YLuO3 (R3c)

This crystal was modelled from Y2O3 (Ia-3) by relaxing it anew from a structure of space group R-3c, then replacing 50% of the Y by Lu in an ordered pattern.

The geometry is from PBEsol (our DFT code, 420 eV cutoff) under symmetry constraints. Single-point runs followed with the hybrid HSE06@PBE (GPAW) and mBJ (VASP). Values from the machine-learned potential MACE-MPA-0+D3(BJ) follow a separate relaxation.

Computing times, on virtual CPUs of a shared Intel Xeon (Granite Rapids) server
Method | k-points | One run
PBEsol (our DFT code) | 6×6×6 | 76 s on 1 CPU
mBJ (VASP) | 6×6×6 | not given
HSE06@PBE (GPAW) | 3×3×3 | not given
MACE-MPA-0+D3(BJ) | n/a | under 1 s on 1 CPU
One run is the wall time to compute the 10-atom cell from scratch, at fixed geometry with those k-points, plus any analysis of its bands, orbitals and charges, which differs between methods.

In mBJ, the conduction edge lies off the points of symmetry and was only roughly located, which at times puts the electron mass 10% or more off.

Property | Method and value
Band gap (eV) | PBEsol gives 4.23, HSE06@PBE gives 6.38, mBJ gives 6.62
Formation energy (eV/atom) | PBEsol gives −3.589, MACE-MPA-0+D3(BJ) gives −3.836
Volume per atom (Å³) | PBEsol gives 13.82, MACE-MPA-0+D3(BJ) gives 13.95
Bulk modulus (GPa) | PBEsol gives 153, MACE-MPA-0+D3(BJ) gives 150
Harmonic-mean electron mass (m_e) | PBEsol gives 0.437, mBJ gives 1.998
Shear modulus (GPa) | PBEsol gives 69, MACE-MPA-0+D3(BJ) gives 71

In PBEsol the valence edge is mainly O p.

At 0 K, PBEsol finds no imaginary vibration at the zone centre.

The crystal is trigonal (R3c). Its primitive cell in POSCAR format:
YLuO3
1.0
2.8414 1.6405 4.942
-2.8414 1.6405 4.942
0 -3.281 4.942
O Lu Y
6 2 2
Direct
0.2601 0.9508 0.536
0.036 0.4508 0.7601
0.4508 0.7601 0.036
0.536 0.2601 0.9508
0.9508 0.536 0.2601
0.7601 0.036 0.4508
0.1432 0.1432 0.1432
0.6432 0.6432 0.6432
0.3599 0.3599 0.3599
0.8599 0.8599 0.8599

Y has 6 O at 2.22 to 2.34 Å; Lu has 6 O at 2.17 to 2.29 Å.